Relaxed structures: Sb

A uniaxial stress strained pure Sb along [0001]. Positive strain is tensile. The atoms and the rest of the lattice relaxed, so that the only stress is the imposed one.

Sb (R-3m), relaxed in PBEsol (GPAW):
{"group": "R-3m", "cell": {"a": 4.31, "c": 11.008}, "sites": [["Sb", "6c", 0, 0, 0.2636]]}

Sb (R-3m), -0.75% uniaxial strain along [0001], relaxed in PBE (VASP):
{"group": "R-3m", "cell": {"a": 4.383, "c": 11.404}, "sites": [["Sb", "6c", 0, 0, 0.2664]]}

Sb (R-3m), -0.75% uniaxial strain along [0001], relaxed in PBEsol (GPAW):
{"group": "R-3m", "cell": {"a": 4.317, "c": 10.926}, "sites": [["Sb", "6c", 0, 0, 0.2633]]}

Sb (R-3m), +0.75% uniaxial strain along [0001], relaxed in PBE (VASP):
{"group": "R-3m", "cell": {"a": 4.371, "c": 11.576}, "sites": [["Sb", "6c", 0, 0, 0.2671]]}

Sb (R-3m), +0.75% uniaxial strain along [0001], relaxed in PBEsol (GPAW):
{"group": "R-3m", "cell": {"a": 4.301, "c": 11.091}, "sites": [["Sb", "6c", 0, 0, 0.2639]]}

Sb (R-3m), +1.5% uniaxial strain along [0001], relaxed in PBE (VASP):
{"group": "R-3m", "cell": {"a": 4.366, "c": 11.662}, "sites": [["Sb", "6c", 0, 0, 0.2675]]}

Sb (R-3m), +1.5% uniaxial strain along [0001], relaxed in PBEsol (GPAW):
{"group": "R-3m", "cell": {"a": 4.293, "c": 11.174}, "sites": [["Sb", "6c", 0, 0, 0.2642]]}

Sb (R-3m), +1.5% uniaxial strain along [0001], relaxed in r2SCAN (VASP):
{"group": "R-3m", "cell": {"a": 4.336, "c": 11.713}, "sites": [["Sb", "6c", 0, 0, 0.2687]]}

Sb (R-3m), +1.5% uniaxial strain along [0001], other dimensions held, relaxed in PBE (VASP):
{"group": "R-3m", "cell": {"a": 4.377, "c": 11.662}, "sites": [["Sb", "6c", 0, 0, 0.2677]]}

Sb (R-3m), +1.5% uniaxial strain along [0001], other dimensions held, relaxed in PBEsol (GPAW):
{"group": "R-3m", "cell": {"a": 4.309, "c": 11.174}, "sites": [["Sb", "6c", 0, 0, 0.2646]]}
